Relaxed structures: PdAlO2

In PdAlO2, every Pd atom was replaced by Cu or Pt. Each began in the structure of PdAlO2, and the atoms and the lattice relaxed within its symmetry.

PdAlO2 (R-3m), relaxed in rVV10 (VASP):
{"group": "R-3m", "cell": {"a": 2.876, "c": 18.161}, "sites": [["Al", "3b", 0, 0, 0.5], ["O", "6c", 0, 0, 0.1135], ["Pd", "3a", 0, 0, 0]]}

PdAlO2 (R-3m), relaxed in BEEF-vdW (VASP):
{"group": "R-3m", "cell": {"a": 2.877, "c": 18.146}, "sites": [["Al", "3b", 0, 0, 0.5], ["O", "6c", 0, 0, 0.1136], ["Pd", "3a", 0, 0, 0]]}

CuAlO2 (R-3m), relaxed in rVV10 (VASP):
{"group": "R-3m", "cell": {"a": 2.891, "c": 17.186}, "sites": [["Al", "3b", 0, 0, 0.5], ["Cu", "3a", 0, 0, 0], ["O", "6c", 0, 0, 0.1102]]}

CuAlO2 (R-3m), relaxed in BEEF-vdW (VASP):
{"group": "R-3m", "cell": {"a": 2.89, "c": 17.213}, "sites": [["Al", "3b", 0, 0, 0.5], ["Cu", "3a", 0, 0, 0], ["O", "6c", 0, 0, 0.1105]]}

PtAlO2 (R-3m), relaxed in PBEsol (our DFT code):
{"group": "R-3m", "cell": {"a": 2.822, "c": 17.957}, "sites": [["Al", "3b", 0, 0, 0.5], ["O", "6c", 0, 0, 0.113], ["Pt", "3a", 0, 0, 0]]}

PtAlO2 (R-3m), relaxed in rVV10 (VASP):
{"group": "R-3m", "cell": {"a": 2.877, "c": 18.261}, "sites": [["Al", "3b", 0, 0, 0.5], ["O", "6c", 0, 0, 0.1139], ["Pt", "3a", 0, 0, 0]]}

PtAlO2 (R-3m), relaxed in BEEF-vdW (VASP):
{"group": "R-3m", "cell": {"a": 2.87, "c": 18.202}, "sites": [["Al", "3b", 0, 0, 0.5], ["O", "6c", 0, 0, 0.1139], ["Pt", "3a", 0, 0, 0]]}

PtAlO2 (R-3m), relaxed in HSE06 (our DFT code):
{"group": "R-3m", "cell": {"a": 2.824, "c": 17.901}, "sites": [["Al", "3b", 0, 0, 0.5], ["O", "6c", 0, 0, 0.1131], ["Pt", "3a", 0, 0, 0]]}
